Crystal record: RbKCuAs (P21/m)

The starting structure is a calculated one from the Open Quantum Materials Database.

Structure relaxed by HSE06 in the program VASP. Also run on that structure: MS2 (GPAW). Relaxed separately: r2SCAN (VASP) and the machine-learned potential PET-OMat-S.

Computing times, on virtual CPUs of a shared Intel Xeon server
Method | k-points | One run
HSE06 (VASP) | 3×3×3 | not given
r2SCAN (VASP) | 5×5×4 | not given
MS2 (GPAW) | 5×5×4 | 9.1 min on 4 CPUs
CAM-B3LYP (VASP) | 3×3×3 | not given
PET-OMat-S | n/a | under 1 s on 1 CPU
One run is the wall time to compute the 8-atom cell from scratch, at fixed geometry with those k-points, plus any analysis of its bands, orbitals and charges, which differs between methods. Semilocal runs correct the energies, forces and stresses of HSE06 (VASP) for a coarse k-mesh, and a single run's time leaves them out.

The HSE06 k-mesh is coarse, which can put its gap about 0.05 eV off.

data_RbKCuAs
_symmetry_space_group_name_H-M 'P21/m'
_symmetry_Int_Tables_number 11
_cell_length_a 6.211
_cell_length_b 6.03
_cell_length_c 6.699
_cell_angle_alpha 90
_cell_angle_beta 107.23
_cell_angle_gamma 90
loop_
_atom_site_label
_atom_site_fract_x
_atom_site_fract_y
_atom_site_fract_z
K1 0.195 0.25 0.5021
Cu1 0 0 0
As1 0.2155 0.75 0.2477
Rb1 0.542 0.25 0.1779

Band gap (eV): HSE06 gives 1.76, r2SCAN gives 1.36, MS2 gives 1.30
Formation energy (eV/atom): HSE06 gives −0.416, r2SCAN gives −0.442, PET-OMat-S gives −0.328
Volume per atom (Å³): HSE06 gives 29.95, r2SCAN gives 29.35, PET-OMat-S gives 30.30
Bulk modulus (GPa): PET-OMat-S gives 19
Harmonic-mean electron mass (m_e): HSE06 gives 0.256, r2SCAN gives 0.417

CAM-B3LYP typically makes a semiconductor's gap 2.5 eV too wide. The hybrid CAM-B3LYP in the program VASP disagrees on the band gap, giving 4.19 eV. Local-orbital LDA in the program SIESTA disagrees on the band gap, giving 0.84 eV.

At 0 K, PET-OMat-S finds no imaginary vibration in a supercell of 64 atoms.